Crystal record: V6Cr5Tl (Immm)

This crystal was derived from V6Cr5Al (Immm) by replacing Al by Tl.

r2SCAN: meta-GGA DFT (our DFT code), gave the structure
HSE06: hybrid DFT (our DFT code), at the r2SCAN geometry
PBEsol: plane-wave DFT (our DFT code), relaxed for itself
HISS: hybrid DFT (our DFT code), at the r2SCAN geometry

Computing times, on virtual CPUs of a shared AMD EPYC server
Method | k-points | One run
r2SCAN (our DFT code) | 8×8×8 | 2 min on 1 CPU
r2SCAN (VASP) | 8×8×8 | not given
PBEsol (our DFT code) | 8×8×8 | 96 s on 1 CPU
r2SCAN (our DFT code, second run) | 8×8×8 | 99 s on 1 CPU
HISS (our DFT code) | 8×8×8 | 61 s on 16 CPUs
HSE06 (our DFT code) | 8×8×8 | 65 s on 16 CPUs
One run is the wall time to compute the 12-atom cell from scratch, at fixed geometry with those k-points, plus any analysis of its bands, orbitals and charges, which differs between methods.

The properties listed below are for a state with no moment on Cr. HSE06 tends to make a metal's bands too wide and its moments too large, so a GGA is often nearer to measurement. HISS tends to make a metal's bands too wide and its moments too large, so a GGA is often nearer to measurement. HISS is a doubly range-separated hybrid on PBE, with exact exchange only at middle range. The density of states is a broadened average over interpolated bands, and can be 20% or more from the value at the Fermi level itself. A review of the runs doubts the density of states, as the average over energy may be far from the value at the Fermi level itself, and can even change the other way.

Property | Method and value
Formation energy (eV/atom) | r2SCAN gives 0.188, PBEsol gives 0.092
Volume per atom (Å³) | r2SCAN gives 13.08, PBEsol gives 12.81
Bulk modulus (GPa) | PBEsol gives 213
Density of states within 0.4 eV of E_F (states/eV per atom) | r2SCAN gives 0.81, HSE06 gives 0.55, PBEsol gives 0.87, HISS gives 0.49
Shear modulus (GPa) | PBEsol gives 57
Debye temperature from elasticity (K) | PBEsol gives 375
Highest phonon at Γ (cm⁻¹) | PBEsol gives 328

It has no band gap in r2SCAN, and the states at the Fermi level are mainly V d and Cr d. It has none in HISS or HSE06 either. The machine-learned potential SevenNet-0 has no result, as it relaxes the parent to another structure.

At 0 K, PBEsol finds no imaginary vibration at the zone centre. In r2SCAN it is unstable against its elements.

Orthorhombic, Immm (No. 71), with a = 4.212 Å, b = 5.999 Å, c = 12.422 Å
Tl 2c (0, 0, 1/2)
V 4g (0, 0.217, 0), 8l (0, 0.264, 0.3233)
Cr 2b (1/2, 0, 0), 4i (0, 0, 0.1686), 4j (0, 1/2, 0.1646)